Crystal record: LiPCrO4 (Pnma)

The starting structure is Materials Project mp-25447.

Method
VASP relaxed the atoms and the lattice in PBE+U, with PBE PAW potentials (Li_sv, O, P, Cr_pv), a 520 eV cutoff, Gaussian smearing of 0.05 eV, U = 3.7 eV on Cr d and 2×4×5 k-points along the computed cell's own vectors. r2SCAN was run once at that geometry, with no U, from the same starting spins. Its potential for Cr has the 3p shell in the core. The spins are collinear and spin–orbit coupling is left out, so no moment has an orbital part. An atom's moment is the part within a sphere round it, so the atoms' moments needn't add up to the cell's. In a test, such moments on V to Ni lay typically 0.2 to 0.4 μB from measured ordered moments. In a test, a search of spin orders like the one below ended with antiparallel spins for three in four known antiferromagnets, and with parallel ones for seven in eight ferromagnets.

Computing times, on virtual CPUs of a shared server
Method | k-points | Work | Runs | Total CPU time
PBE+U (VASP) | 2×4×5 | 1 cell of 28 atoms, relaxed | 6 | 2 h
r2SCAN (VASP) | 2×4×5 | 1 cell of 28 atoms, fixed geometry | 1 | 41 min
A total includes any relaxation, mostly from another method's geometry, and further runs for band edges, spin states, other properties or references, whose cells and meshes can differ.

The PBE+U formation energy is against the pure elements, each relaxed by the same method but with no U on Cr. It includes the fitted corrections of Wang et al. (2021) that the Materials Project uses: −0.687 eV for each O and −1.999 eV for each Cr. In a test on known compounds, such values lay typically 0.05 eV per atom from measured enthalpies, and over 0.18 in one case of ten. It doesn't show whether the crystal is stable against other compounds.

Structure
The crystal is orthorhombic (Pnma). Its 28-atom cell in extended XYZ format, in Å:
28
Lattice="10.2508 0 0 0 6.3425 0 0 0 4.7755" pbc="T T T"
Li 5.125 3.171 2.388
Li 0 0 0
Li 0 3.171 0
Li 5.125 0 2.388
O 6.758 3.506 3.71
O 0.522 1.586 1.452
O 3.493 0.335 1.065
O 1.633 6.007 3.453
O 6.758 6.007 3.71
O 3.493 2.836 1.065
O 1.044 4.757 1.265
O 1.633 3.506 3.453
O 8.618 0.335 1.322
O 4.603 4.757 3.84
O 5.648 1.586 0.936
O 9.207 1.586 3.51
O 8.618 2.836 1.322
O 9.728 4.757 3.323
O 4.081 1.586 3.653
O 6.17 4.757 1.122
P 0.954 4.757 2.813
P 6.08 4.757 4.351
P 4.171 1.586 0.425
P 9.296 1.586 1.963
Cr 8.046 4.757 2.122
Cr 2.92 4.757 0.265
Cr 2.205 1.586 2.653
Cr 7.33 1.586 4.51

Spin moments in μB, in the same order of atoms:
PBE+U: 0.00 0.00 0.00 0.00 0.01 −0.01 0.01 −0.01 0.01 0.01 0.01 −0.01 −0.01 0.01 0.01 0.01 −0.01 −0.01 −0.01 −0.01 0.00 0.00 0.00 0.00 3.75 −3.75 3.75 −3.75
r2SCAN: 0.00 0.00 0.00 0.00 0.01 0.00 0.01 −0.01 0.01 0.01 0.01 −0.01 −0.01 0.00 0.00 0.01 −0.01 0.00 −0.01 −0.01 0.01 −0.01 −0.01 0.01 3.74 −3.74 3.74 −3.74

Results
Property | Method and value
Net spin moment of the 28-atom cell | PBE+U gives 0.00 μB, r2SCAN gives 0.00 μB
Formation energy | PBE+U gives −2.574 eV/atom
Volume | PBE+U gives 11.09 Å³ per atom

In PBE+U the state given has antiparallel spins that cancel, and a gap at the computed k-points. Its spins started with sizes of 4 μB on Cr. The crystal was first relaxed from a start with parallel spins, and two other patterns of signs were then tried at that geometry. The lower lay 4 meV per atom of Cr below the first state, so it was relaxed in its turn and is the one given. The first had parallel spins, with a net moment of 16.00 μB for this cell. So small a difference leaves the true order open. The relaxation kept the symmetry of the atoms and their starting spins. Any distortions of under 0.02 Å were then averaged out.